Relaxed structures: Co2TeO3Cl2

In a sheet of Co2TeO3Cl2, one O atom in 12 (site 2 of 2) was replaced by N, F or Se. All runs used one cell of 32 atoms, in which the atoms and the in-plane lattice relaxed.

A sheet of Co2TeO3Cl2, spin-polarized, relaxed in PBEsol:
32
Lattice="6.4066 4.9206 0 -6.4066 4.9206 0 0 0 21.5698" pbc="T T F"
Cl 1.602 1.685 6.584
Cl 1.602 6.606 6.584
Co 1.602 1.445 8.718
Co 1.602 6.365 8.718
Te -1.602 2.567 8.758
Te -1.602 7.487 8.758
Cl -4.805 3.973 9.18
Cl 1.602 3.973 9.18
O -0.225 1.413 9.373
O -2.978 6.333 9.373
O -0.225 6.333 9.373
O 3.429 6.333 9.373
O -1.602 3.875 10.153
O 4.805 3.875 10.153
Co 0 0 10.785
Co -3.203 4.921 10.785
Co 0 4.921 10.785
Co 3.203 4.921 10.785
O -4.805 5.966 11.416
O 1.602 5.966 11.416
O -3.429 3.508 12.197
O 0.225 3.508 12.197
O 2.978 3.508 12.197
O 0.225 8.428 12.197
Cl -1.602 5.868 12.39
Cl 4.805 5.868 12.39
Te 1.602 2.354 12.811
Te 1.602 7.274 12.811
Co -1.602 3.476 12.852
Co -1.602 8.396 12.852
Cl -1.602 3.235 14.986
Cl -1.602 8.156 14.986

N substituting for O (site 2 of 2) in a sheet of Co2TeO3Cl2, 1 in 12, spin-polarized, relaxed in PBEsol:
32
Lattice="6.4051 4.9476 0 -6.3383 4.861 0 0 0 21.5698" pbc="T T F"
Cl 1.012 2.011 6.619
Cl 2.162 6.493 6.656
Co 1.594 1.63 8.656
Te -1.633 2.537 8.768
Co 1.668 6.437 8.755
Te -1.604 7.379 8.811
Cl -4.878 3.9 9.027
Cl 1.652 4.013 9.278
N -3.046 6.184 9.327
O -0.128 6.309 9.432
O -0.207 1.479 9.451
O 3.436 6.398 9.565
O -1.566 3.943 10.091
O 4.751 3.912 10.188
Co -3.183 4.92 10.612
Co 0.056 9.789 10.723
Co 0.053 4.913 10.834
Co 3.226 4.916 10.908
O -4.719 5.823 11.4
O 1.649 5.889 11.617
O -3.334 3.479 11.935
O 0.307 8.361 12.05
O 0.246 3.434 12.22
O 3.014 3.464 12.315
Cl -1.582 5.829 12.347
Cl 4.869 5.848 12.491
Te 1.625 2.261 12.811
Co -1.59 3.417 12.795
Te 1.735 7.382 12.821
Co -1.462 8.252 12.841
Cl -2.192 3.285 14.874
Cl -0.828 7.955 14.9

Se substituting for O (site 2 of 2) in a sheet of Co2TeO3Cl2, 1 in 12, spin-polarized, relaxed in PBEsol:
32
Lattice="6.5901 5.0549 0 -6.48 4.9119 0 0 0 21.5698" pbc="T T F"
Cl 0.362 2.57 6.544
Cl 2.289 6.515 6.863
Co 1.312 2.109 8.412
Se -3.05 6.033 8.503
Te -1.241 7.783 8.787
Te -1.749 2.502 8.851
Co 1.786 6.468 8.984
Cl -4.928 3.813 9.189
O -0.253 1.381 9.338
Cl 1.748 4.075 9.447
O -0.08 6.393 9.451
O 3.586 6.413 9.72
O -1.526 3.804 10.254
O 4.928 3.906 10.405
Co -3.272 4.878 10.682
Co 0.074 0.069 10.775
Co 0.06 4.987 10.881
Co 3.34 5.015 11.086
O -4.767 6.064 11.289
O 1.668 6.017 11.66
O -3.445 3.464 12.097
O 0.426 8.566 12.07
Cl -1.674 5.898 12.226
O 0.302 3.524 12.272
O 3.088 3.543 12.405
Cl 5.089 5.993 12.454
Co -1.459 8.27 12.575
Co -1.59 3.359 12.689
Te 1.675 2.328 12.805
Te 1.751 7.495 12.893
Cl -0.858 7.948 14.679
Cl -1.887 3.303 14.832
